Relaxed structures from a DFT study of interstitial Mo in ZrO2 (P21/c)

They can include metastable forms and reference structures, such as a clean host or a free molecule. Learned potentials proposed many of the starting structures, and made any amorphous part.

A periodic cell (MoO48Zr24, charge +4), relaxed in r2SCAN:
73
Lattice="6.0144 -5.2253 -5.2696 6.0144 5.2253 -5.2696 3.4302 0 10.5104" pbc="T T T"
O 8.527 0.962 -7.068
Zr 10.195 -0.177 -6.752
Zr 7.312 -2.751 -6.393
Zr 7.315 2.423 -6.346
O 9.034 -1.689 -6.016
O 10.949 1.325 -5.361
O 6.277 -1.259 -5.195
O 11.422 -1.217 -5.142
O 6.25 3.99 -5.109
O 8.106 -3.57 -4.474
O 8.153 1.718 -4.474
Zr 9.905 -2.23 -4.138
Zr 9.9 2.663 -4.11
Zr 6.989 0.218 -3.796
Zr 12.164 0.214 -3.723
Zr 6.657 -5.022 -3.614
O 8.679 -0.859 -3.42
O 5.433 1.359 -2.807
O 5.251 -3.868 -2.7
O 10.544 1.244 -2.72
O 5.95 -1.435 -2.616
O 10.994 -1.458 -2.49
O 5.787 3.898 -2.477
O 7.647 -4.366 -1.843
Zr 4.468 -0.223 -1.842
O 7.678 0.867 -1.819
O 12.879 0.869 -1.821
Zr 9.408 -0.218 -1.488
Zr 14.592 -0.204 -1.534
O 2.592 0.803 -1.53
Zr 6.545 -2.856 -1.104
Zr 6.558 2.419 -1.123
O 8.238 3.498 -0.854
O 8.21 -1.722 -0.78
O 3.005 -1.536 -0.669
O 4.836 1.359 -0.205
O 10.056 1.278 -0.108
O 10.561 -1.256 0.13
O 5.234 -1.101 0.11
Mo 3.309 0.209 0.315
O 7.264 -3.476 0.819
O 12.394 1.741 0.788
O 7.209 1.767 0.792
Zr 9.008 -2.393 1.103
Zr 8.993 2.815 1.102
Zr 6.176 0.204 1.546
Zr 11.206 0.25 1.532
O 2.564 -0.932 1.752
O 7.813 -0.882 1.829
O 12.94 -0.845 1.844
O 7.837 4.34 1.833
O 4.236 1.08 2.125
O 9.732 -3.882 2.519
O 9.603 1.363 2.522
O 4.916 -1.413 2.742
O 10.111 -1.314 2.732
O 10.165 3.898 2.743
O 6.693 0.867 3.454
Zr 3.412 -0.228 3.746
Zr 8.539 -0.194 3.742
Zr 5.643 -2.855 4.156
Zr 5.699 2.462 4.27
O 7.364 -1.737 4.411
O 7.392 3.495 4.491
O 4.072 1.274 5.082
O 9.211 1.295 5.128
O 9.213 -3.929 5.167
O 4.531 -1.26 5.374
O 6.36 1.762 6.199
Zr 8.106 -2.422 6.282
Zr 8.096 2.848 6.389
Zr 5.166 0.162 6.753
O 6.928 -0.879 7.002

A periodic cell (MoO48Zr24, charge +4, atomic moments summing to 1.8 μB), relaxed in r2SCAN:
73
Lattice="6.0144 -5.2253 -5.2696 6.0144 5.2253 -5.2696 3.4302 0 10.5104" pbc="T T T"
O 8.538 0.971 -7.076
Zr 10.208 -0.178 -6.769
Zr 7.331 -2.758 -6.383
Zr 7.32 2.43 -6.357
O 9.027 -1.663 -6.01
O 10.948 1.334 -5.368
O 6.277 -1.264 -5.185
O 11.429 -1.202 -5.153
O 6.23 3.973 -5.121
O 8.148 1.743 -4.472
O 8.108 -3.519 -4.398
Zr 9.908 -2.231 -4.152
Zr 9.908 2.649 -4.115
Zr 7.006 0.221 -3.81
Zr 12.166 0.209 -3.724
Zr 6.692 -5.036 -3.648
O 8.692 -0.843 -3.424
O 5.43 1.339 -2.827
O 5.27 -3.873 -2.714
O 10.545 1.24 -2.724
O 5.941 -1.425 -2.607
O 10.994 -1.461 -2.495
O 5.78 3.885 -2.491
Zr 4.483 -0.22 -1.88
O 7.648 -4.384 -1.823
O 7.671 0.865 -1.822
O 12.88 0.873 -1.824
Zr 9.406 -0.219 -1.489
Zr 14.589 -0.207 -1.535
O 2.614 0.823 -1.523
Zr 6.562 -2.878 -1.111
Zr 6.547 2.424 -1.128
O 8.205 -1.72 -0.781
O 8.239 3.493 -0.837
O 2.984 -1.511 -0.675
O 4.831 1.384 -0.254
O 10.059 1.278 -0.111
O 10.555 -1.26 0.131
O 5.193 -1.086 0.13
Mo 3.298 0.205 0.386
O 7.259 -3.472 0.819
O 12.4 1.733 0.785
O 7.205 1.775 0.793
Zr 9.007 -2.393 1.109
Zr 8.993 2.813 1.102
Zr 6.182 0.215 1.539
Zr 11.205 0.247 1.532
O 2.534 -0.93 1.805
O 7.81 -0.882 1.828
O 12.929 -0.857 1.842
O 7.836 4.341 1.832
O 4.242 1.079 2.134
O 9.734 -3.883 2.518
O 9.604 1.358 2.517
O 4.909 -1.42 2.742
O 10.11 -1.321 2.74
O 10.157 3.897 2.737
O 6.691 0.866 3.45
Zr 8.541 -0.197 3.745
Zr 3.414 -0.239 3.765
Zr 5.645 -2.856 4.155
Zr 5.692 2.457 4.267
O 7.362 -1.734 4.419
O 7.377 3.498 4.487
O 4.068 1.273 5.094
O 9.218 1.291 5.119
O 9.223 -3.937 5.153
O 4.537 -1.261 5.38
O 6.367 1.743 6.19
Zr 8.116 -2.441 6.277
Zr 8.095 2.849 6.378
Zr 5.158 0.169 6.759
O 6.925 -0.895 7.023

A periodic cell (MoO48Zr24, charge +2), relaxed in r2SCAN:
73
Lattice="6.0144 -5.2253 -5.2696 6.0144 5.2253 -5.2696 3.4302 0 10.5104" pbc="T T T"
O 8.599 1.032 -7.166
Zr 10.214 -0.201 -6.789
Zr 7.364 -2.845 -6.407
Zr 7.334 2.425 -6.364
O 9.004 -1.655 -5.992
O 10.947 1.286 -5.39
O 6.257 -1.292 -5.152
O 11.403 -1.233 -5.149
O 6.188 3.946 -5.133
O 8.148 1.586 -4.582
O 8.29 -3.772 -4.508
Zr 9.88 -2.267 -4.16
Zr 9.815 2.626 -4.172
Zr 6.918 0.202 -3.761
Zr 6.767 -5.048 -3.698
Zr 12.141 0.222 -3.736
O 8.601 -0.942 -3.379
O 5.378 1.342 -2.799
O 5.296 -3.882 -2.749
O 10.562 1.325 -2.71
O 5.84 -1.359 -2.561
O 10.978 -1.323 -2.518
O 5.749 3.897 -2.492
O 7.679 -4.255 -1.894
O 12.9 0.948 -1.872
O 2.605 1 -1.943
O 7.731 0.968 -1.894
Zr 4.295 -0.184 -1.68
Zr 9.401 -0.211 -1.508
Zr 14.554 -0.216 -1.535
Zr 6.5 -2.808 -1.111
Zr 6.524 2.423 -1.129
O 8.163 -1.651 -0.758
O 8.144 3.596 -0.697
O 2.927 -1.439 -0.572
O 4.932 1.327 -0.162
O 10.071 1.29 -0.122
O 10.541 -1.27 0.103
O 5.309 -1.193 0.092
O 7.329 1.744 0.734
O 12.436 1.665 0.691
O 7.275 -3.508 0.763
Mo 3.724 -0.031 0.953
Zr 9.004 -2.407 1.093
Zr 9.016 2.846 1.11
Zr 11.204 0.231 1.504
Zr 6.263 0.267 1.539
O 7.825 -0.948 1.879
O 12.88 -0.92 1.851
O 7.785 4.313 1.868
O 2.346 -1.133 2.015
O 4.474 1.358 2.423
O 9.651 -3.893 2.498
O 9.646 1.341 2.509
O 4.773 -1.206 2.563
O 10.155 -1.349 2.748
O 10.131 3.904 2.739
O 6.872 0.932 3.411
Zr 3.308 -0.218 3.794
Zr 8.59 -0.224 3.751
Zr 5.639 2.403 4.141
Zr 5.644 -2.833 4.157
O 7.313 -1.67 4.462
O 7.3 3.544 4.471
O 9.26 -3.939 5.142
O 4.048 1.284 5.126
O 9.217 1.285 5.114
O 4.544 -1.274 5.332
O 6.403 1.676 5.994
Zr 8.102 -2.408 6.325
Zr 8.062 2.826 6.349
Zr 5.186 0.225 6.759
O 6.847 -0.992 7.106

A periodic cell (MoO48Zr24, charge +2, atomic moments summing to 1.8 μB), relaxed in r2SCAN:
73
Lattice="6.0144 -5.2253 -5.2696 6.0144 5.2253 -5.2696 3.4302 0 10.5104" pbc="T T T"
O 8.482 0.821 -7.062
Zr 10.2 -0.235 -6.757
Zr 7.341 2.381 -6.421
O 9.055 -1.777 -6.078
O 10.934 1.224 -5.341
O 11.401 -1.316 -5.164
O 6.266 -1.227 -5.212
O 6.533 4.077 -5.207
O 8.146 1.776 -4.473
O 8.03 -3.428 -4.364
Zr 9.916 2.732 -4.165
Zr 9.86 -2.383 -4.131
Zr 7.001 0.232 -3.795
Zr 12.1 0.185 -3.738
Zr 6.725 -4.988 -3.525
O 8.72 -0.822 -3.491
O 5.411 1.355 -2.776
O 5.233 -3.829 -2.66
O 10.522 1.327 -2.735
O 5.956 -1.398 -2.623
O 11.016 -1.354 -2.524
O 5.777 3.87 -2.506
O 2.557 0.895 -1.859
Zr 4.465 -0.238 -1.759
O 7.655 0.829 -1.809
O 12.831 0.833 -1.812
O 7.637 -4.404 -1.739
Zr 14.595 -0.183 -1.574
Zr 9.413 -0.223 -1.528
Zr 6.498 -2.822 -1.067
Zr 6.526 2.406 -1.105
O 3.156 -1.796 -0.917
O 8.226 3.442 -0.873
O 8.264 -1.783 -0.85
O 4.641 1.14 -0.069
O 10.051 1.264 -0.13
Mo 2.587 0.001 -0.006
O 5.455 -1.3 0.067
O 10.58 -1.266 0.089
O 7.134 1.763 0.793
O 12.369 1.779 0.807
O 7.238 -3.467 0.851
Zr 8.973 -2.386 1.083
Zr 8.966 2.81 1.074
Zr 6.036 0.182 1.534
Zr 11.218 0.22 1.487
O 2.617 -0.896 1.845
O 7.8 -0.834 1.769
O 12.977 -0.832 1.768
O 7.826 4.357 1.779
O 9.654 -3.875 2.513
O 9.616 1.353 2.482
O 4.459 1.343 2.55
O 4.963 -1.352 2.715
O 10.109 -1.328 2.693
O 10.158 3.882 2.681
O 6.79 0.866 3.448
Zr 8.53 -0.188 3.696
Zr 3.418 -0.207 3.755
Zr 5.642 -2.842 4.146
Zr 10.716 -2.734 4.123
Zr 5.651 2.413 4.155
O 7.378 -1.761 4.377
O 7.479 3.462 4.433
O 9.231 1.312 5.121
O 9.163 -3.927 5.16
O 4.083 1.269 5.157
O 4.519 -1.271 5.343
O 6.395 1.779 6.098
Zr 8.119 -2.404 6.295
Zr 8.096 2.82 6.331
Zr 5.187 0.207 6.743
O 6.979 -0.825 6.968

A periodic cell (MoO48Zr24), relaxed in r2SCAN:
73
Lattice="6.0144 -5.2253 -5.2696 6.0144 5.2253 -5.2696 3.4302 0 10.5104" pbc="T T T"
O 8.592 1.001 -7.223
Zr 10.314 -0.164 -6.963
Zr 7.365 -2.809 -6.36
Zr 7.361 2.384 -6.394
O 8.941 -1.484 -5.929
O 10.94 1.378 -5.502
O 11.292 -1.196 -5.155
O 6.286 3.948 -5.158
O 6.208 -1.298 -5.139
O 8.18 -3.603 -4.558
Mo 9.586 0.097 -4.509
O 8.13 1.708 -4.431
Zr 9.876 -2.512 -4.125
Zr 6.879 0.148 -3.694
Zr 12.148 0.191 -3.703
O 8.423 -1.21 -3.266
O 10.461 1.353 -2.861
O 5.41 -3.882 -2.832
O 5.334 1.334 -2.74
O 5.873 3.852 -2.556
O 5.765 -1.351 -2.493
O 11.07 -1.433 -2.45
O 7.727 -4.3 -1.866
O 2.579 0.98 -1.872
O 7.695 0.87 -1.833
O 12.844 0.87 -1.82
Zr 9.442 -0.29 -1.582
Zr 4.241 -0.201 -1.528
Zr 14.592 -0.236 -1.533
Zr 6.539 -2.814 -1.124
Zr 6.521 2.37 -1.134
O 3.023 -1.66 -0.767
O 8.195 3.521 -0.797
O 8.203 -1.695 -0.731
O 10.076 1.254 -0.165
O 4.937 1.295 -0.125
O 10.56 -1.297 0.11
O 5.416 -1.21 0.107
O 12.411 1.697 0.741
O 7.265 -3.507 0.788
O 7.256 1.738 0.788
Zr 8.986 -2.401 1.107
Zr 3.867 -2.282 1.089
Zr 9 2.815 1.085
Zr 0.94 0.213 1.492
Zr 6.116 0.218 1.529
Zr 11.194 0.213 1.474
O 12.899 -0.957 1.778
O 7.791 -0.908 1.843
O 7.83 4.291 1.845
O 2.635 -0.89 1.865
O 9.648 -3.893 2.506
O 9.633 1.33 2.483
O 4.53 1.276 2.551
O 4.987 -1.346 2.747
O 10.131 -1.333 2.737
O 10.155 3.874 2.737
O 6.872 0.886 3.419
Zr 8.559 -0.231 3.734
Zr 3.404 -0.222 3.751
Zr 5.64 -2.839 4.14
Zr 5.665 2.355 4.177
O 7.329 -1.722 4.445
O 7.396 3.477 4.451
O 9.231 -3.952 5.102
O 9.241 1.258 5.118
O 4.062 1.257 5.162
O 4.543 -1.286 5.368
O 6.437 1.675 6.048
Zr 8.084 -2.4 6.345
Zr 8.145 2.805 6.336
Zr 5.199 0.224 6.783
O 6.893 -0.913 7.095

A periodic cell (MoO48Zr24, charge +6), relaxed in r2SCAN:
73
Lattice="6.0144 -5.2253 -5.2696 6.0144 5.2253 -5.2696 3.4302 0 10.5104" pbc="T T T"
O 8.525 0.974 -7.034
Zr 10.174 -0.191 -6.731
Zr 7.297 2.444 -6.366
O 9.036 -1.717 -5.979
O 10.966 1.287 -5.334
O 6.287 -1.233 -5.196
O 11.444 -1.261 -5.139
O 6.268 4.011 -5.103
O 8.178 1.843 -4.468
O 8.104 -3.603 -4.411
Zr 9.96 -2.209 -4.105
Zr 9.993 2.633 -4.104
Zr 7.074 0.263 -3.836
Zr 12.198 0.196 -3.703
Zr 6.575 -5.035 -3.571
O 8.732 -0.832 -3.438
O 5.451 1.338 -2.813
O 5.227 -3.847 -2.663
O 6.016 -1.442 -2.656
O 10.568 1.247 -2.704
O 11.024 -1.447 -2.475
O 5.773 3.879 -2.463
O 7.653 -4.39 -1.854
Zr 4.617 -0.274 -1.94
O 7.679 0.846 -1.835
O 12.905 0.888 -1.82
Zr 9.428 -0.218 -1.468
Zr 14.607 -0.19 -1.527
O 2.576 0.813 -1.449
Zr 6.583 -2.875 -1.073
Zr 6.604 2.428 -1.123
O 8.264 3.485 -0.89
O 8.239 -1.734 -0.787
O 3.057 -1.381 -0.639
O 4.76 1.225 -0.243
O 10.059 1.28 -0.098
O 10.581 -1.256 0.144
O 5.324 -1.188 0.093
Mo 3.199 0.266 0.323
O 7.295 -3.498 0.815
O 12.403 1.737 0.788
O 7.176 1.765 0.776
Zr 9.025 -2.392 1.105
Zr 8.994 2.805 1.103
Zr 6.197 0.164 1.546
Zr 11.212 0.255 1.537
O 2.584 -0.818 1.716
O 7.832 -0.889 1.843
O 7.859 4.331 1.842
O 12.947 -0.84 1.862
O 4.242 1.077 2.097
O 9.759 -3.874 2.523
O 9.606 1.379 2.532
O 4.907 -1.403 2.733
O 10.116 -1.297 2.738
O 10.184 3.91 2.746
O 6.685 0.869 3.443
Zr 8.531 -0.167 3.749
Zr 3.439 -0.203 3.769
Zr 10.72 -2.692 4.108
Zr 5.647 -2.853 4.167
Zr 5.725 2.472 4.288
O 7.351 -1.702 4.442
O 7.415 3.5 4.505
O 4.094 1.277 5.092
O 9.247 1.32 5.13
O 9.23 -3.909 5.181
O 4.53 -1.259 5.38
O 6.393 1.732 6.213
Zr 8.108 -2.439 6.255
Zr 8.097 2.85 6.388
Zr 5.156 0.163 6.75
O 6.921 -0.914 7.091

A periodic cell (MoO48Zr24, charge +1, atomic moments summing to 0.9 μB), relaxed in r2SCAN:
73
Lattice="6.0144 -5.2253 -5.2696 6.0144 5.2253 -5.2696 3.4302 0 10.5104" pbc="T T T"
O 8.605 0.977 -7.176
Zr 10.346 -0.188 -6.974
Zr 7.358 -2.811 -6.364
Zr 7.362 2.386 -6.396
O 8.953 -1.489 -5.919
O 10.951 1.366 -5.497
O 6.278 3.939 -5.162
O 6.211 -1.293 -5.131
O 11.301 -1.196 -5.145
O 8.17 -3.608 -4.56
Mo 9.602 0.082 -4.522
O 8.152 1.665 -4.412
Zr 9.855 -2.543 -4.143
Zr 6.842 0.155 -3.693
Zr 12.197 0.219 -3.728
O 8.444 -1.161 -3.27
O 10.451 1.296 -2.886
O 5.41 -3.889 -2.83
O 5.33 1.33 -2.746
O 5.882 3.84 -2.563
O 5.771 -1.35 -2.496
O 10.953 -1.37 -2.498
O 7.727 -4.3 -1.869
O 2.582 0.988 -1.879
O 7.689 0.875 -1.834
O 12.845 0.881 -1.838
Zr 9.403 -0.276 -1.487
Zr 4.232 -0.203 -1.527
Zr 14.598 -0.233 -1.534
Zr 6.537 -2.816 -1.133
Zr 6.525 2.372 -1.127
O 3.021 -1.666 -0.757
O 8.195 3.526 -0.791
O 8.198 -1.693 -0.725
O 10.078 1.261 -0.156
O 4.939 1.292 -0.127
O 10.558 -1.287 0.12
O 5.415 -1.217 0.107
O 7.282 -3.496 0.776
O 7.268 1.73 0.786
O 12.413 1.693 0.753
Zr 9.002 -2.403 1.121
Zr 3.869 -2.279 1.093
Zr 9.007 2.817 1.088
Zr 0.939 0.202 1.489
Zr 6.123 0.215 1.527
Zr 11.207 0.213 1.5
O 12.902 -0.965 1.789
O 7.798 -0.907 1.845
O 7.827 4.295 1.843
O 2.638 -0.894 1.862
O 9.649 -3.896 2.503
O 4.535 1.283 2.543
O 9.648 1.331 2.492
O 4.984 -1.367 2.745
O 10.132 -1.333 2.747
O 10.154 3.873 2.736
O 6.867 0.899 3.417
Zr 8.552 -0.225 3.735
Zr 3.406 -0.221 3.752
Zr 5.65 -2.837 4.147
Zr 5.653 2.381 4.152
O 7.371 3.497 4.441
O 7.33 -1.722 4.45
O 9.229 -3.953 5.101
O 4.063 1.271 5.149
O 9.245 1.262 5.123
O 4.544 -1.281 5.368
O 6.427 1.681 6.017
Zr 8.086 -2.403 6.347
Zr 8.132 2.797 6.322
Zr 5.207 0.226 6.772
O 6.896 -0.911 7.097

A periodic cell (MoO48Zr24, charge +3, atomic moments summing to 0.9 μB), relaxed in r2SCAN:
73
Lattice="6.0144 -5.2253 -5.2696 6.0144 5.2253 -5.2696 3.4302 0 10.5104" pbc="T T T"
O 8.539 0.962 -7.086
Zr 10.222 -0.173 -6.773
Zr 7.335 -2.769 -6.378
Zr 7.325 2.42 -6.352
O 9.038 -1.668 -6.03
O 10.948 1.332 -5.373
O 6.275 -1.262 -5.189
O 11.427 -1.195 -5.153
O 6.234 3.97 -5.12
O 8.146 1.701 -4.488
O 8.084 -3.477 -4.4
Zr 9.885 -2.244 -4.162
Zr 9.88 2.684 -4.121
Zr 6.978 0.214 -3.793
Zr 6.742 -5.027 -3.654
Zr 12.153 0.218 -3.73
O 8.688 -0.836 -3.427
O 5.429 1.355 -2.814
O 5.281 -3.876 -2.72
O 10.543 1.253 -2.727
O 5.945 -1.428 -2.601
O 10.988 -1.462 -2.501
O 5.786 3.894 -2.487
O 7.652 -4.377 -1.816
Zr 4.453 -0.215 -1.812
O 7.681 0.875 -1.819
O 12.874 0.868 -1.821
Zr 9.405 -0.216 -1.497
Zr 14.592 -0.208 -1.535
O 2.606 0.824 -1.538
Zr 6.547 -2.863 -1.115
Zr 6.537 2.422 -1.125
O 8.209 -1.721 -0.784
O 8.235 3.498 -0.818
O 2.989 -1.562 -0.691
O 4.863 1.397 -0.225
O 10.062 1.279 -0.113
O 10.557 -1.257 0.127
O 5.219 -1.103 0.119
Mo 3.31 0.191 0.378
O 7.26 -3.47 0.823
O 12.402 1.738 0.787
O 7.22 1.769 0.799
Zr 9.006 -2.391 1.105
Zr 8.992 2.817 1.106
Zr 6.164 0.22 1.531
Zr 11.209 0.248 1.53
O 2.516 -0.993 1.835
O 7.806 -0.878 1.822
O 12.932 -0.854 1.833
O 7.83 4.344 1.832
O 4.231 1.08 2.143
O 9.73 -3.883 2.515
O 9.606 1.354 2.517
O 4.924 -1.411 2.745
O 10.109 -1.322 2.736
O 10.156 3.895 2.738
O 6.693 0.868 3.447
Zr 8.538 -0.202 3.74
Zr 3.408 -0.244 3.76
Zr 5.646 -2.855 4.154
Zr 5.689 2.456 4.261
O 7.366 -1.741 4.412
O 7.377 3.498 4.484
O 9.216 -3.938 5.146
O 4.07 1.272 5.092
O 9.204 1.288 5.12
O 4.541 -1.26 5.381
O 6.363 1.757 6.186
Zr 8.122 -2.427 6.293
Zr 8.105 2.851 6.386
Zr 5.177 0.167 6.764
O 6.934 -0.883 7.008

A periodic cell (MoO48Zr24, charge +6), relaxed in r2SCAN:
73
Lattice="6.0144 -5.2253 -5.2696 6.0144 5.2253 -5.2696 3.4302 0 10.5104" pbc="T T T"
O 8.512 1.263 -7.257
Zr 10.31 -0.148 -6.791
Zr 7.443 -2.792 -6.428
O 9.088 -1.623 -6.122
Zr 6.969 2.327 -5.969
O 10.854 1.315 -5.39
O 6.381 -1.21 -5.226
O 11.434 -1.216 -5.175
O 6.16 3.959 -5.079
O 8.093 -3.436 -4.505
O 8.107 1.711 -4.48
Zr 5.043 -2.404 -4.32
Zr 9.826 -2.34 -4.177
Zr 9.866 2.786 -4.117
Zr 12.051 0.205 -3.745
Zr 6.923 0.201 -3.625
O 8.637 -0.861 -3.423
O 5.328 -3.809 -2.78
O 5.317 1.403 -2.678
O 10.501 1.367 -2.75
O 5.807 -1.277 -2.55
O 10.984 -1.316 -2.543
O 5.779 3.956 -2.502
O 7.612 -4.317 -1.881
O 2.565 0.909 -1.91
O 7.689 0.942 -1.815
O 12.781 0.883 -1.749
Zr 9.382 -0.221 -1.537
Zr 14.441 -0.176 -1.52
Zr 4.318 -0.056 -1.478
O 3.008 -1.774 -1.184
Zr 6.436 -2.787 -1.114
Zr 6.499 2.467 -1.114
O 8.134 -1.7 -0.815
O 8.35 3.497 -0.797
O 10.128 1.233 -0.094
O 4.915 1.334 -0.107
O 10.472 -1.344 0.06
O 5.258 -1.247 0.107
O 7.17 -3.499 0.78
O 7.189 1.743 0.797
O 12.458 1.817 0.916
Zr 8.841 -2.403 1.06
Zr 8.836 2.78 1.101
Zr 11.039 0.038 1.474
Zr 0.917 0.246 1.506
Zr 5.996 0.232 1.529
O 2.616 -0.872 1.692
O 7.711 -0.892 1.822
O 12.862 -0.748 1.822
O 7.851 4.389 1.852
Mo 11.856 2.924 2.287
O 9.6 -3.872 2.495
O 4.441 1.376 2.483
O 9.622 1.37 2.554
O 10.073 -1.33 2.685
O 4.911 -1.322 2.812
O 10.249 3.797 2.855
O 6.767 0.874 3.43
Zr 3.282 -0.127 3.614
Zr 8.442 -0.243 3.694
Zr 5.584 -2.8 4.129
Zr 5.6 2.415 4.093
O 7.382 -1.775 4.485
O 7.36 3.461 4.452
O 9.26 -3.947 5.087
O 4.003 1.185 5.101
O 8.999 1.185 5.298
O 4.792 -1.515 5.808
O 6.286 1.823 6.072
Zr 7.966 2.894 6.461
Zr 5.075 0.433 6.724
O 6.949 -0.95 7.027

A periodic cell (MoO48Zr24, charge +6), relaxed in r2SCAN:
73
Lattice="6.0144 -5.2253 -5.2696 6.0144 5.2253 -5.2696 3.4302 0 10.5104" pbc="T T T"
Zr 10.616 -0.247 -7.256
O 8.603 0.783 -6.741
Zr 7.291 -2.806 -6.381
O 9.037 -1.428 -5.938
O 10.763 1.281 -5.549
O 6.291 3.962 -5.188
O 6.261 -1.237 -5.12
O 11.187 -1.084 -5.122
Mo 9.26 0.201 -4.977
O 8.168 -3.408 -4.478
O 8.144 1.58 -4.434
Zr 9.97 -2.616 -4.096
Zr 12.219 0.184 -3.709
O 8.611 -0.846 -3.563
Zr 6.601 0.175 -3.603
O 10.28 1.059 -3.172
O 5.465 -3.888 -2.84
O 5.243 1.348 -2.684
O 5.997 3.768 -2.632
O 5.781 -1.354 -2.48
O 10.917 -1.437 -2.519
O 7.673 0.831 -1.879
O 7.682 -4.379 -1.849
O 12.711 0.862 -1.817
O 2.511 0.957 -1.776
Zr 4.166 -0.199 -1.476
Zr 9.469 -0.226 -1.508
Zr 14.55 -0.197 -1.513
Zr 6.598 -2.803 -1.133
Zr 6.598 2.309 -1.102
O 8.257 -1.738 -0.887
O 8.203 3.504 -0.77
O 3.015 -1.716 -0.717
O 10.105 1.264 -0.182
O 4.952 1.308 -0.083
O 5.424 -1.255 0.119
O 10.547 -1.273 0.108
O 7.186 -3.473 0.765
O 7.298 1.698 0.791
O 12.404 1.721 0.941
Zr 8.998 -2.431 1.095
Zr 3.941 -2.237 1.147
Zr 9.013 2.82 1.108
Zr 1.066 0.238 1.421
Zr 11.165 0.153 1.472
Zr 6.178 0.18 1.556
O 2.702 -0.869 1.837
O 7.845 -0.922 1.844
O 12.935 -0.921 1.791
O 7.806 4.3 1.858
O 9.601 -3.87 2.519
O 9.757 1.335 2.519
O 4.551 1.217 2.555
O 10.177 -1.334 2.733
O 10.111 3.907 2.739
O 5 -1.468 2.788
O 6.899 0.886 3.43
Zr 8.59 -0.206 3.73
Zr 3.406 -0.236 3.793
Zr 10.734 2.506 4.108
Zr 5.65 2.353 4.163
Zr 5.715 -2.765 4.282
O 7.352 3.502 4.447
O 7.397 -1.721 4.504
O 9.241 -3.929 5.118
O 4.046 1.264 5.16
O 9.24 1.298 5.174
O 4.549 -1.274 5.41
O 6.391 1.712 6.056
Zr 8.108 2.762 6.258
Zr 8.093 -2.379 6.373
Zr 5.192 0.236 6.803
O 6.925 -0.862 7.131

A periodic cell (MoO48Zr24, charge +5, atomic moments summing to 0.9 μB), relaxed in r2SCAN:
73
Lattice="6.0144 -5.2253 -5.2696 6.0144 5.2253 -5.2696 3.4302 0 10.5104" pbc="T T T"
O 8.447 0.955 -7.061
Zr 10.302 -0.213 -6.761
Zr 7.483 -2.87 -6.461
O 9.166 -1.766 -6.17
O 10.915 1.264 -5.351
O 6.459 -1.169 -5.297
O 11.453 -1.244 -5.168
O 6.214 3.967 -5.186
O 8.079 -3.405 -4.472
O 8.069 1.827 -4.505
Zr 5.095 -2.293 -4.407
Zr 9.851 -2.374 -4.164
Zr 9.9 2.785 -4.153
Zr 12.094 0.188 -3.749
Zr 6.995 0.264 -3.687
O 8.722 -0.798 -3.496
O 10.536 1.358 -2.756
O 4.899 -3.562 -2.654
O 5.366 1.433 -2.703
O 5.942 -1.254 -2.592
O 5.791 4.002 -2.556
O 11.021 -1.338 -2.546
O 7.523 -4.354 -1.898
O 2.581 0.767 -1.824
O 7.714 0.928 -1.826
O 12.789 0.861 -1.738
Zr 9.411 -0.218 -1.558
Zr 14.449 -0.149 -1.53
Zr 4.419 -0.033 -1.528
Zr 6.488 -2.767 -1.087
Zr 6.527 2.478 -1.11
O 3.21 -1.835 -0.974
O 8.251 3.521 -0.854
O 8.219 -1.749 -0.847
O 4.949 1.324 -0.098
O 10.104 1.264 -0.122
O 10.522 -1.302 0.049
O 5.371 -1.241 0.076
O 7.222 -3.499 0.804
O 7.253 1.771 0.797
O 12.275 1.849 0.923
Zr 8.982 2.788 1.035
Zr 8.944 -2.455 1.06
Zr 11.053 0.054 1.481
Zr 1.018 0.174 1.484
Zr 6.059 0.241 1.511
O 2.681 -0.836 1.684
O 7.758 -0.905 1.777
O 12.889 -0.749 1.779
O 7.952 4.376 1.852
O 9.681 -3.982 2.506
O 9.528 1.277 2.546
O 4.451 1.361 2.498
O 10.589 3.575 2.6
O 10.105 -1.412 2.655
O 4.935 -1.335 2.709
O 6.75 0.82 3.449
Zr 8.476 -0.243 3.64
Zr 3.376 -0.163 3.698
Zr 5.571 -2.761 4.106
Zr 5.62 2.396 4.116
Zr 10.377 2.313 4.361
O 7.389 3.432 4.425
O 7.403 -1.806 4.455
O 9.259 -3.944 5.134
O 4.019 1.267 5.118
O 9.011 1.194 5.249
O 4.555 -1.241 5.303
O 6.307 1.788 6.122
Zr 7.988 2.893 6.411
Zr 5.172 0.237 6.71
O 7.025 -0.931 7.008
Mo 6.441 -2.599 7.863
